Relaxed structures: Co2Al5

Biaxial strain was applied to Co2Al5 in the (11-20) plane. Positive strain is tensile. The atoms and the rest of the lattice relaxed, so that the only stress is the imposed one.

Co2Al5 (P63/mmc), -0.8% biaxial strain in the (11-20) plane, relaxed in r2SCAN (VASP):
{"group": "Cmcm", "cell": {"a": 7.645, "b": 13.069, "c": 7.451}, "sites": [["Al", "4a", 0, 0, 0], ["Al", "4c", 0, 0.4683, 0.25], ["Al", "8f", 0, 0.1948, 0.5603], ["Al", "8g", 0.2022, 0.2664, 0.25], ["Al", "16h", 0.2102, 0.4028, 0.5608], ["Co", "4c", 0, 0.1272, 0.25], ["Co", "4c", 0, 0.3345, 0.75], ["Co", "8g", 0.1903, 0.0629, 0.75]]}

Co2Al5 (P63/mmc), -0.8% biaxial strain in the (11-20) plane, relaxed in PBEsol (VASP):
{"group": "Cmcm", "cell": {"a": 7.651, "b": 13.076, "c": 7.46}, "sites": [["Al", "4a", 0, 0, 0], ["Al", "4c", 0, 0.4675, 0.75], ["Al", "8f", 0, 0.1952, 0.0599], ["Al", "8g", 0.201, 0.2668, 0.75], ["Al", "16h", 0.2096, 0.4026, 0.0603], ["Co", "4c", 0, 0.1271, 0.75], ["Co", "4c", 0, 0.3345, 0.25], ["Co", "8g", 0.1903, 0.0629, 0.25]]}

Co2Al5 (P63/mmc), +0.8% biaxial strain in the (11-20) plane, relaxed in r2SCAN (VASP):
{"group": "Cmcm", "cell": {"a": 7.567, "b": 13.279, "c": 7.571}, "sites": [["Al", "4a", 0, 0, 0], ["Al", "4c", 0, 0.4678, 0.75], ["Al", "8f", 0, 0.193, 0.0614], ["Al", "8g", 0.2022, 0.2655, 0.75], ["Al", "16h", 0.2081, 0.4033, 0.061], ["Co", "4c", 0, 0.1267, 0.75], ["Co", "4c", 0, 0.3323, 0.25], ["Co", "8g", 0.1904, 0.064, 0.25]]}

Co2Al5 (P63/mmc), +0.8% biaxial strain in the (11-20) plane, relaxed in PBEsol (VASP):
{"group": "Cmcm", "cell": {"a": 7.571, "b": 13.287, "c": 7.58}, "sites": [["Al", "4a", 0, 0, 0], ["Al", "4c", 0, 0.467, 0.75], ["Al", "8f", 0, 0.1935, 0.0609], ["Al", "8g", 0.201, 0.2659, 0.75], ["Al", "16h", 0.2075, 0.403, 0.0604], ["Co", "4c", 0, 0.1267, 0.75], ["Co", "4c", 0, 0.3322, 0.25], ["Co", "8g", 0.1902, 0.064, 0.25]]}

Co2Al5 (P63/mmc), +1.6% biaxial strain in the (11-20) plane, relaxed in r2SCAN (VASP):
{"group": "Cmcm", "cell": {"a": 7.529, "b": 13.385, "c": 7.631}, "sites": [["Al", "4a", 0, 0, 0], ["Al", "4c", 0, 0.4673, 0.75], ["Al", "8f", 0, 0.1921, 0.0621], ["Al", "8g", 0.2021, 0.265, 0.75], ["Al", "16h", 0.207, 0.4035, 0.0611], ["Co", "4c", 0, 0.1265, 0.75], ["Co", "4c", 0, 0.3312, 0.25], ["Co", "8g", 0.1902, 0.0646, 0.25]]}

Co2Al5 (P63/mmc), +1.6% biaxial strain in the (11-20) plane, relaxed in PBEsol (VASP):
{"group": "Cmcm", "cell": {"a": 7.53, "b": 13.392, "c": 7.641}, "sites": [["Al", "4a", 0, 0, 0], ["Al", "4c", 0, 0.4665, 0.75], ["Al", "8f", 0, 0.1926, 0.0614], ["Al", "8g", 0.201, 0.2655, 0.75], ["Al", "16h", 0.2064, 0.4033, 0.0606], ["Co", "4c", 0, 0.1264, 0.75], ["Co", "4c", 0, 0.3311, 0.25], ["Co", "8g", 0.1899, 0.0646, 0.25]]}

Co2Al5 (P63/mmc), +1.6% biaxial strain in the (11-20) plane, other dimensions held, relaxed in r2SCAN (VASP):
{"group": "Cmcm", "cell": {"a": 7.606, "b": 13.385, "c": 7.631}, "sites": [["Al", "4a", 0, 0, 0], ["Al", "4c", 0, 0.468, 0.25], ["Al", "8f", 0, 0.1925, 0.5622], ["Al", "8g", 0.2028, 0.2652, 0.25], ["Al", "16h", 0.2083, 0.4035, 0.5616], ["Co", "4c", 0, 0.127, 0.25], ["Co", "4c", 0, 0.332, 0.75], ["Co", "8g", 0.1909, 0.0643, 0.75]]}

Co2Al5 (P63/mmc), +1.6% biaxial strain in the (11-20) plane, other dimensions held, relaxed in PBEsol (VASP):
{"group": "Cmcm", "cell": {"a": 7.61, "b": 13.392, "c": 7.641}, "sites": [["Al", "4a", 0, 0, 0], ["Al", "4c", 0, 0.4671, 0.25], ["Al", "8f", 0, 0.193, 0.5615], ["Al", "8g", 0.2015, 0.2656, 0.25], ["Al", "16h", 0.2076, 0.4032, 0.561], ["Co", "4c", 0, 0.127, 0.25], ["Co", "4c", 0, 0.332, 0.75], ["Co", "8g", 0.1907, 0.0643, 0.75]]}
